Relaxed structures: HfRu2Ge

In HfRu2Ge, one Ge atom in 8 was replaced by Al, Sb or Pb. All runs used one cell of 32 atoms, in which the atoms and the lattice relaxed.

HfRu2Ge (Fm-3m), relaxed in r2SCAN:
{"group": "Fm-3m", "cell": {"a": 6.215}, "sites": [["Ge", "4b", 0, 0, 0.5], ["Hf", "4a", 0, 0, 0], ["Ru", "8c", 0.25, 0.25, 0.25]]}

HfRu2Ge (Fm-3m), relaxed in PBEsol:
{"group": "Fm-3m", "cell": {"a": 6.188}, "sites": [["Ge", "4b", 0, 0, 0.5], ["Hf", "4a", 0, 0, 0], ["Ru", "8c", 0.25, 0.25, 0.25]]}

HfRu2Ge (Fm-3m), relaxed in r2SCAN+rVV10:
{"group": "Fm-3m", "cell": {"a": 6.197}, "sites": [["Ge", "4b", 0, 0, 0.5], ["Hf", "4a", 0, 0, 0], ["Ru", "8c", 0.25, 0.25, 0.25]]}

HfRu2Ge (Fm-3m), relaxed in HSE06:
{"group": "Fm-3m", "cell": {"a": 6.2}, "sites": [["Ge", "4b", 0, 0, 0.5], ["Hf", "4a", 0, 0, 0], ["Ru", "8c", 0.25, 0.25, 0.25]]}

Al substituting for Ge in HfRu2Ge (Fm-3m), 1 in 8, relaxed in r2SCAN:
{"group": "Fm-3m", "cell": {"a": 12.437}, "sites": [["Al", "4b", 0, 0, 0.5], ["Ge", "4a", 0, 0, 0], ["Ge", "24d", 0, 0.25, 0.25], ["Hf", "8c", 0.25, 0.25, 0.25], ["Hf", "24e", 0, 0, 0.2504], ["Ru", "32f", 0.125, 0.125, 0.125], ["Ru", "32f", 0.1251, 0.1251, 0.3749]]}

Al substituting for Ge in HfRu2Ge (Fm-3m), 1 in 8, relaxed in PBEsol:
{"group": "Fm-3m", "cell": {"a": 12.382}, "sites": [["Al", "4b", 0, 0, 0.5], ["Ge", "4a", 0, 0, 0], ["Ge", "24d", 0, 0.25, 0.25], ["Hf", "8c", 0.25, 0.25, 0.25], ["Hf", "24e", 0, 0, 0.2505], ["Ru", "32f", 0.1249, 0.1249, 0.1249], ["Ru", "32f", 0.1252, 0.1252, 0.3748]]}

Al substituting for Ge in HfRu2Ge (Fm-3m), 1 in 8, relaxed in HSE06:
{"group": "Fm-3m", "cell": {"a": 12.408}, "sites": [["Al", "4b", 0, 0, 0.5], ["Ge", "4a", 0, 0, 0], ["Ge", "24d", 0, 0.25, 0.25], ["Hf", "8c", 0.25, 0.25, 0.25], ["Hf", "24e", 0, 0, 0.2505], ["Ru", "32f", 0.1249, 0.1249, 0.1249], ["Ru", "32f", 0.1252, 0.1252, 0.3748]]}

Sb substituting for Ge in HfRu2Ge (Fm-3m), 1 in 8, relaxed in r2SCAN:
{"group": "Fm-3m", "cell": {"a": 12.484}, "sites": [["Ge", "4a", 0, 0, 0], ["Ge", "24d", 0, 0.25, 0.25], ["Hf", "8c", 0.25, 0.25, 0.25], ["Hf", "24e", 0, 0, 0.2476], ["Ru", "32f", 0.125, 0.125, 0.125], ["Ru", "32f", 0.1262, 0.1262, 0.3738], ["Sb", "4b", 0, 0, 0.5]]}

Sb substituting for Ge in HfRu2Ge (Fm-3m), 1 in 8, relaxed in PBEsol:
{"group": "Fm-3m", "cell": {"a": 12.429}, "sites": [["Ge", "4a", 0, 0, 0], ["Ge", "24d", 0, 0.25, 0.25], ["Hf", "8c", 0.25, 0.25, 0.25], ["Hf", "24e", 0, 0, 0.2477], ["Ru", "32f", 0.125, 0.125, 0.125], ["Ru", "32f", 0.1262, 0.1262, 0.3738], ["Sb", "4b", 0, 0, 0.5]]}

Sb substituting for Ge in HfRu2Ge (Fm-3m), 1 in 8, relaxed in HSE06:
{"group": "Fm-3m", "cell": {"a": 12.452}, "sites": [["Ge", "4a", 0, 0, 0], ["Ge", "24d", 0, 0.25, 0.25], ["Hf", "8c", 0.25, 0.25, 0.25], ["Hf", "24e", 0, 0, 0.2477], ["Ru", "32f", 0.125, 0.125, 0.125], ["Ru", "32f", 0.126, 0.126, 0.374], ["Sb", "4b", 0, 0, 0.5]]}

Pb substituting for Ge in HfRu2Ge (Fm-3m), 1 in 8, relaxed in r2SCAN:
{"group": "Fm-3m", "cell": {"a": 12.502}, "sites": [["Ge", "4a", 0, 0, 0], ["Ge", "24d", 0, 0.25, 0.25], ["Hf", "8c", 0.25, 0.25, 0.25], ["Hf", "24e", 0, 0, 0.2481], ["Pb", "4b", 0, 0, 0.5], ["Ru", "32f", 0.1245, 0.1245, 0.1245], ["Ru", "32f", 0.1279, 0.1279, 0.3721]]}

Pb substituting for Ge in HfRu2Ge (Fm-3m), 1 in 8, relaxed in PBEsol:
{"group": "Fm-3m", "cell": {"a": 12.446}, "sites": [["Ge", "4a", 0, 0, 0], ["Ge", "24d", 0, 0.25, 0.25], ["Hf", "8c", 0.25, 0.25, 0.25], ["Hf", "24e", 0, 0, 0.2483], ["Pb", "4b", 0, 0, 0.5], ["Ru", "32f", 0.1245, 0.1245, 0.1245], ["Ru", "32f", 0.128, 0.128, 0.372]]}

Pb substituting for Ge in HfRu2Ge (Fm-3m), 1 in 8, relaxed in r2SCAN+rVV10:
{"group": "Fm-3m", "cell": {"a": 12.465}, "sites": [["Ge", "4a", 0, 0, 0], ["Ge", "24d", 0, 0.25, 0.25], ["Hf", "8c", 0.25, 0.25, 0.25], ["Hf", "24e", 0, 0, 0.2482], ["Pb", "4b", 0, 0, 0.5], ["Ru", "32f", 0.1245, 0.1245, 0.1245], ["Ru", "32f", 0.1279, 0.1279, 0.3721]]}

Pb substituting for Ge in HfRu2Ge (Fm-3m), 1 in 8, relaxed in HSE06:
{"group": "Fm-3m", "cell": {"a": 12.47}, "sites": [["Ge", "4a", 0, 0, 0], ["Ge", "24d", 0, 0.25, 0.25], ["Hf", "8c", 0.25, 0.25, 0.25], ["Hf", "24e", 0, 0, 0.2482], ["Pb", "4b", 0, 0, 0.5], ["Ru", "32f", 0.1246, 0.1246, 0.1246], ["Ru", "32f", 0.1278, 0.1278, 0.3722]]}
